Crystal record: Ir2CoNi (I4/mmm)

The starting structure is a calculated one from the Alexandria database (agm003176117).

Method
Structure relaxed by PBEsol in our DFT code. Also run on that structure: r2SCAN (VASP) and the hybrid HISS (our DFT code). Relaxed separately: the machine-learned potential MACE-MPA-0.

Computing times, on virtual CPUs of a shared AMD EPYC server
Method | k-points | One run
PBEsol (our DFT code) | 13×13×13 | 70 s on 1 CPU
r2SCAN (VASP) | 13×13×13 | not given
HISS (our DFT code) | 12×12×12 | 68 s on 16 CPUs
MACE-MPA-0 | n/a | under 1 s on 1 CPU
PBEsol+DMFT (w2dynamics) | 10×10×10 | not given
One run is the wall time to compute the 4-atom cell from scratch, at fixed geometry with those k-points, plus any analysis of its bands, orbitals and charges, which differs between methods. DMFT's k-points and times are for primitive cells, which can have fewer atoms, and one run covers its bands and all the iterations of its loop.

HISS tends to make a metal's bands too wide and its moments too large, so a GGA is often nearer to measurement. HISS is a doubly range-separated hybrid on PBE, with exact exchange only at middle range. The density of states is a broadened average over interpolated bands, and can be 20% or more from the value at the Fermi level itself. Bulk Ir2CoNi was computed with parallel spins. At its relaxed geometry under PBEsol, the lower of two antiparallel starts ends within 15 meV per magnetic atom, so the true order is left open.

Properties
Property | Method and value
Formation energy (eV/atom) | PBEsol gives 0.054, MACE-MPA-0 gives 0.054
Bulk modulus (GPa) | PBEsol gives 307, MACE-MPA-0 gives 298
Density of states within 0.4 eV of E_F (states/eV per atom) | PBEsol gives 1.44, r2SCAN gives 1.05, HISS gives 0.54
Shear modulus (GPa) | PBEsol gives 166, MACE-MPA-0 gives 153

The hybrid HSE06 in our DFT code has no result, as its electronic state failed the program's own checks.

Stability
At 0 K, PBEsol finds no imaginary vibration at the zone centre. In PBEsol it is unstable against its elements.

Structure
data_Ir2CoNi
_symmetry_space_group_name_H-M 'I4/mmm'
_symmetry_Int_Tables_number 139
_cell_length_a 3.708
_cell_length_b 3.708
_cell_length_c 7.113
_cell_angle_alpha 90
_cell_angle_beta 90
_cell_angle_gamma 90
loop_
_atom_site_label
_atom_site_fract_x
_atom_site_fract_y
_atom_site_fract_z
Co1 0 0 0
Ni1 0 0 0.5
Ir1 0 0.5 0.25